Relaxed structures: CaSi

The outermost plane of Ca on both faces of a (001) film of CaSi was replaced by Sr, Ba or La. The film has 8 atoms in its cell. They relaxed, at the in-plane lattice that an earlier step gave it.

A (001) film of CaSi, about 8 Å thick, relaxed in PBE (Quantum ESPRESSO):
8
Lattice="5.8309 0.0012 0 -1.7568 4.1702 0 0 0 18.8497" pbc="T T F"
Ca 1.311 0.552 6.301
Si 4.303 1.813 6.425
Si -0.292 2.332 8.385
Ca 2.644 3.569 8.401
Ca 1.43 0.603 10.449
Si 4.366 1.839 10.465
Si -0.229 2.359 12.424
Ca 2.763 3.619 12.549

A (001) film of CaSi, about 8 Å thick, with Sr for the outermost Ca, relaxed in PBE (Quantum ESPRESSO):
8
Lattice="5.8309 0.0012 0 -1.7568 4.1702 0 0 0 19.2449" pbc="T T F"
Sr 1.335 0.562 6.298
Si 4.279 1.803 6.659
Si -0.284 2.336 8.588
Ca 2.644 3.569 8.632
Ca 1.43 0.602 10.613
Si 4.358 1.836 10.657
Si -0.205 2.369 12.586
Sr 2.739 3.609 12.947

A (001) film of CaSi, about 8 Å thick, with Ba for the outermost Ca, relaxed in PBE (Quantum ESPRESSO):
8
Lattice="5.8309 0.0012 0 -1.7568 4.1702 0 0 0 19.2449" pbc="T T F"
Ba 1.278 0.539 6.084
Si 4.189 1.765 6.747
Si -0.287 2.334 8.583
Ca 2.621 3.559 8.684
Ca 1.453 0.612 10.561
Si 4.361 1.837 10.662
Si -0.115 2.407 12.498
Ba 2.796 3.633 13.161

A (001) film of CaSi, about 8 Å thick, with La for the outermost Ca, relaxed in PBE (Quantum ESPRESSO):
8
Lattice="5.8309 0.0012 0 -1.7568 4.1702 0 0 0 19.2449" pbc="T T F"
La 1.208 0.509 6.523
Si 4.23 1.782 6.666
Si -0.262 2.345 8.592
Ca 2.643 3.569 8.663
Ca 1.431 0.603 10.582
Si 4.336 1.827 10.653
Si -0.156 2.389 12.579
La 2.866 3.663 12.722
